Relaxed structures: Zr3Ti3GaSb2

The amount of Hf in Zr3Ti3GaSb2 was varied, by putting it in place of one Ti atom in cells of 27 and 18 atoms. In each cell the atoms and the lattice relaxed.

Hf substituting for Ti in Zr3Ti3GaSb2 (P-62m), 11.1% Hf, relaxed in r2SCAN:
27
Lattice="-3.6475 6.3032 -3.9351 7.2956 0 -3.9357 -3.6475 -6.3032 -3.9351" pbc="T T T"
Ti 0.839 -1.47 -9.855
Ti 0.839 1.47 -9.855
Ti -1.696 0 -9.814
Zr 2.185 -3.8 -7.862
Zr -1.452 -2.528 -7.874
Zr -4.406 0 -7.869
Ga 0.051 0 -7.892
Zr 2.912 0 -7.876
Zr -1.452 2.528 -7.874
Zr 2.185 3.8 -7.862
Sb 0 -4.204 -5.897
Sb -3.686 -2.142 -5.904
Sb 3.653 -2.097 -5.906
Ti 0.867 -1.474 -5.905
Hf -1.723 0 -5.905
Ti 0.867 1.474 -5.905
Sb -3.686 2.142 -5.904
Sb 3.653 2.097 -5.906
Sb 0 4.204 -5.897
Zr -1.461 -2.514 -3.94
Ga 0.059 0 -3.917
Zr 2.926 0 -3.931
Ga 7.27 0 -3.934
Zr -1.461 2.514 -3.94
Ti -1.691 0 -1.992
Ti 0.856 -1.463 -1.949
Ti 0.856 1.463 -1.949

Hf substituting for Ti in Zr3Ti3GaSb2 (P-62m), 11.1% Hf, relaxed in PBEsol:
27
Lattice="-3.6247 6.263 -3.8687 7.25 0 -3.8694 -3.6247 -6.263 -3.8687" pbc="T T T"
Ti 0.843 -1.479 -9.691
Ti 0.843 1.479 -9.691
Ti -1.706 0 -9.649
Ga 0.053 0 -7.763
Zr 2.167 -3.769 -7.729
Zr -1.448 -2.518 -7.739
Zr -4.371 0 -7.736
Zr 2.9 0 -7.744
Zr -1.448 2.518 -7.739
Zr 2.167 3.769 -7.729
Sb 0 -4.177 -5.797
Sb -3.665 -2.129 -5.806
Sb 3.63 -2.083 -5.806
Ti 0.871 -1.481 -5.806
Hf -1.725 0 -5.806
Ti 0.871 1.481 -5.806
Sb -3.665 2.129 -5.806
Sb 3.63 2.083 -5.806
Sb 0 4.177 -5.797
Zr -1.457 -2.502 -3.876
Zr 2.917 0 -3.864
Ga 7.224 0 -3.868
Zr -1.457 2.502 -3.876
Ga 0.062 0 -3.847
Ti -1.7 0 -1.958
Ti 0.861 -1.47 -1.914
Ti 0.861 1.47 -1.914

Hf substituting for Ti in Zr3Ti3GaSb2 (P-62m), 11.1% Hf, relaxed in HSE06:
27
Lattice="-3.6248 6.2672 -3.941 7.2502 0 -3.9417 -3.6248 -6.2672 -3.941" pbc="T T T"
Ti 0.826 -1.451 -9.871
Ti 0.826 1.451 -9.871
Ti -1.674 0 -9.827
Zr 2.171 -3.777 -7.874
Zr -1.441 -2.517 -7.888
Zr -4.38 0 -7.882
Ga 0.054 0 -7.902
Zr 2.894 0 -7.886
Zr -1.441 2.517 -7.888
Zr 2.171 3.777 -7.874
Sb 0 -4.18 -5.906
Sb -3.664 -2.131 -5.912
Sb 3.632 -2.085 -5.915
Ti 0.859 -1.457 -5.913
Hf -1.709 0 -5.914
Ti 0.859 1.457 -5.913
Sb -3.664 2.131 -5.912
Sb 3.632 2.085 -5.915
Sb 0 4.18 -5.906
Zr -1.45 -2.503 -3.944
Ga 0.062 0 -3.925
Zr 2.911 0 -3.937
Ga 7.22 0 -3.94
Zr -1.45 2.503 -3.944
Ti 0.842 -1.443 -1.952
Ti -1.668 0 -1.998
Ti 0.842 1.443 -1.952

Hf substituting for Ti in Zr3Ti3GaSb2 (P-62m), 16.7% Hf, relaxed in r2SCAN:
{"group": "Amm2", "cell": {"a": 7.859, "b": 12.637, "c": 7.318}, "sites": [["Ga", "4c", 0.2535, 0, 0.0057], ["Hf", "2a", 0, 0, 0.7629], ["Sb", "4d", 0, 0.1699, 0.4956], ["Sb", "4e", 0.5, 0.1662, 0.4997], ["Ti", "2b", 0.5, 0, 0.7678], ["Ti", "4d", 0, 0.116, 0.1176], ["Ti", "4e", 0.5, 0.118, 0.1178], ["Zr", "4c", 0.2501, 0, 0.3988], ["Zr", "8f", 0.2521, 0.1996, 0.7997]]}

Hf substituting for Ti in Zr3Ti3GaSb2 (P-62m), 16.7% Hf, relaxed in PBEsol:
{"group": "Amm2", "cell": {"a": 7.723, "b": 12.558, "c": 7.276}, "sites": [["Ga", "4c", 0.2542, 0, 0.0061], ["Hf", "2a", 0, 0, 0.7613], ["Sb", "4d", 0, 0.1701, 0.4955], ["Sb", "4e", 0.5, 0.166, 0.4995], ["Ti", "2b", 0.5, 0, 0.7648], ["Ti", "4d", 0, 0.1171, 0.1189], ["Ti", "4e", 0.5, 0.1196, 0.1193], ["Zr", "4c", 0.25, 0, 0.3996], ["Zr", "8f", 0.2522, 0.2, 0.799]]}

Hf substituting for Ti in Zr3Ti3GaSb2 (P-62m), 16.7% Hf, relaxed in HSE06:
{"group": "Amm2", "cell": {"a": 7.886, "b": 12.555, "c": 7.275}, "sites": [["Ga", "4c", 0.2532, 0, 0.0059], ["Hf", "2a", 0, 0, 0.7637], ["Sb", "4d", 0, 0.1702, 0.4956], ["Sb", "4e", 0.5, 0.1661, 0.4998], ["Ti", "2b", 0.5, 0, 0.7703], ["Ti", "4d", 0, 0.115, 0.117], ["Ti", "4e", 0.5, 0.1169, 0.1166], ["Zr", "4c", 0.2502, 0, 0.3985], ["Zr", "8f", 0.2525, 0.1999, 0.7998]]}
